Relaxed structures: Pb3Hf2TiO9

In Pb3Hf2TiO9, every Ti atom was replaced by Zr or Sn. Each began in the structure of Pb3Hf2TiO9, and the atoms and the lattice relaxed within its symmetry.

Pb3Hf2TiO9 (P3m1), relaxed in HSE06:
{"group": "P3m1", "cell": {"a": 5.755, "c": 7.159}, "sites": [["Hf", "1a", 0, 0, 0.0211], ["Hf", "1c", "2/3", "1/3", 0.6778], ["O", "3d", 0.1767, 0.3535, 0.1605], ["O", "3d", 0.3197, 0.1598, 0.8198], ["O", "3d", 0.5003, 0.0005, 0.4789], ["Pb", "1a", 0, 0, 0.5578], ["Pb", "1b", "1/3", "2/3", 0.9051], ["Pb", "1c", "2/3", "1/3", 0.2227], ["Ti", "1b", "1/3", "2/3", 0.3532]]}

Pb3Hf2TiO9 (P3m1), relaxed in PBEsol:
{"group": "P3m1", "cell": {"a": 5.734, "c": 7.124}, "sites": [["Hf", "1a", 0, 0, 0.0215], ["Hf", "1c", "2/3", "1/3", 0.6774], ["O", "3d", 0.1767, 0.3533, 0.1621], ["O", "3d", 0.3198, 0.1599, 0.8214], ["O", "3d", 0.5007, 0.0014, 0.4808], ["Pb", "1a", 0, 0, 0.5528], ["Pb", "1b", "1/3", "2/3", 0.8995], ["Pb", "1c", "2/3", "1/3", 0.2185], ["Ti", "1b", "1/3", "2/3", 0.3527]]}

Pb3Hf2TiO9 (P3m1), relaxed in r2SCAN:
{"group": "P3m1", "cell": {"a": 5.759, "c": 7.153}, "sites": [["Hf", "1a", 0, 0, 0.0213], ["Hf", "1c", "2/3", "1/3", 0.6784], ["O", "3d", 0.1765, 0.3529, 0.1608], ["O", "3d", 0.3199, 0.16, 0.8205], ["O", "3d", 0.5007, 0.0013, 0.4801], ["Pb", "1a", 0, 0, 0.5551], ["Pb", "1b", "1/3", "2/3", 0.9022], ["Pb", "1c", "2/3", "1/3", 0.2208], ["Ti", "1b", "1/3", "2/3", 0.3533]]}

Pb3Hf2ZrO9 (P3m1), relaxed in PBEsol:
{"group": "P3m1", "cell": {"a": 5.844, "c": 7.269}, "sites": [["Hf", "1a", 0, 0, 0.0153], ["Hf", "1c", "2/3", "1/3", 0.6837], ["O", "3d", 0.1743, 0.3487, 0.151], ["O", "3d", 0.317, 0.1585, 0.8183], ["O", "3d", 0.5088, 0.0176, 0.4859], ["Pb", "1a", 0, 0, 0.5666], ["Pb", "1b", "1/3", "2/3", 0.9008], ["Pb", "1c", "2/3", "1/3", 0.233], ["Zr", "1b", "1/3", "2/3", 0.3507]]}

Pb3Hf2ZrO9 (P3m1), relaxed in r2SCAN:
{"group": "P3m1", "cell": {"a": 5.87, "c": 7.293}, "sites": [["Hf", "1a", 0, 0, 0.0153], ["Hf", "1c", "2/3", "1/3", 0.6839], ["O", "3d", 0.1742, 0.3484, 0.1501], ["O", "3d", 0.3171, 0.1586, 0.8175], ["O", "3d", 0.5089, 0.0179, 0.4853], ["Pb", "1a", 0, 0, 0.5686], ["Pb", "1b", "1/3", "2/3", 0.9027], ["Pb", "1c", "2/3", "1/3", 0.2349], ["Zr", "1b", "1/3", "2/3", 0.3512]]}

Pb3Hf2SnO9 (P3m1), relaxed in HSE06:
{"group": "P3m1", "cell": {"a": 5.829, "c": 7.241}, "sites": [["Hf", "1a", 0, 0, 0.0163], ["Hf", "1c", "2/3", "1/3", 0.681], ["O", "3d", 0.1754, 0.3507, 0.1541], ["O", "3d", 0.318, 0.159, 0.8201], ["O", "3d", 0.5071, 0.0141, 0.4841], ["Pb", "1a", 0, 0, 0.565], ["Pb", "1b", "1/3", "2/3", 0.8987], ["Pb", "1c", "2/3", "1/3", 0.2355], ["Sn", "1b", "1/3", "2/3", 0.3439]]}

Pb3Hf2SnO9 (P3m1), relaxed in PBEsol:
{"group": "P3m1", "cell": {"a": 5.811, "c": 7.222}, "sites": [["Hf", "1a", 0, 0, 0.0158], ["Hf", "1c", "2/3", "1/3", 0.6815], ["O", "3d", 0.1747, 0.3495, 0.1548], ["O", "3d", 0.3186, 0.1593, 0.8217], ["O", "3d", 0.5073, 0.0147, 0.4863], ["Pb", "1a", 0, 0, 0.5608], ["Pb", "1b", "1/3", "2/3", 0.8937], ["Pb", "1c", "2/3", "1/3", 0.2315], ["Sn", "1b", "1/3", "2/3", 0.344]]}

Pb3Hf2SnO9 (P3m1), held on the lattice of Pb3Hf2TiO9, relaxed in HSE06:
{"group": "P3m1", "cell": {"a": 5.755, "c": 7.159}, "sites": [["Hf", "1a", 0, 0, 0.0169], ["Hf", "1c", "2/3", "1/3", 0.6808], ["O", "3d", 0.1755, 0.3509, 0.1561], ["O", "3d", 0.3177, 0.1588, 0.8218], ["O", "3d", 0.5069, 0.0138, 0.4859], ["Pb", "1a", 0, 0, 0.5595], ["Pb", "1b", "1/3", "2/3", 0.8926], ["Pb", "1c", "2/3", "1/3", 0.2299], ["Sn", "1b", "1/3", "2/3", 0.3443]]}

Pb3Hf2SnO9 (P3m1), held on the lattice of Pb3Hf2TiO9, relaxed in PBEsol:
{"group": "P3m1", "cell": {"a": 5.734, "c": 7.124}, "sites": [["Hf", "1a", 0, 0, 0.0169], ["Hf", "1c", "2/3", "1/3", 0.6816], ["O", "3d", 0.1749, 0.3498, 0.1571], ["O", "3d", 0.3181, 0.159, 0.8234], ["O", "3d", 0.5071, 0.0142, 0.4882], ["Pb", "1a", 0, 0, 0.5545], ["Pb", "1b", "1/3", "2/3", 0.8866], ["Pb", "1c", "2/3", "1/3", 0.2249], ["Sn", "1b", "1/3", "2/3", 0.3447]]}

Pb3Hf2SnO9 (P3m1), held on the lattice of Pb3Hf2TiO9, relaxed in r2SCAN:
{"group": "P3m1", "cell": {"a": 5.759, "c": 7.153}, "sites": [["Hf", "1a", 0, 0, 0.0171], ["Hf", "1c", "2/3", "1/3", 0.6814], ["O", "3d", 0.1751, 0.3502, 0.1568], ["O", "3d", 0.3182, 0.1591, 0.8227], ["O", "3d", 0.5068, 0.0135, 0.4871], ["Pb", "1a", 0, 0, 0.5566], ["Pb", "1b", "1/3", "2/3", 0.889], ["Pb", "1c", "2/3", "1/3", 0.2273], ["Sn", "1b", "1/3", "2/3", 0.3443]]}
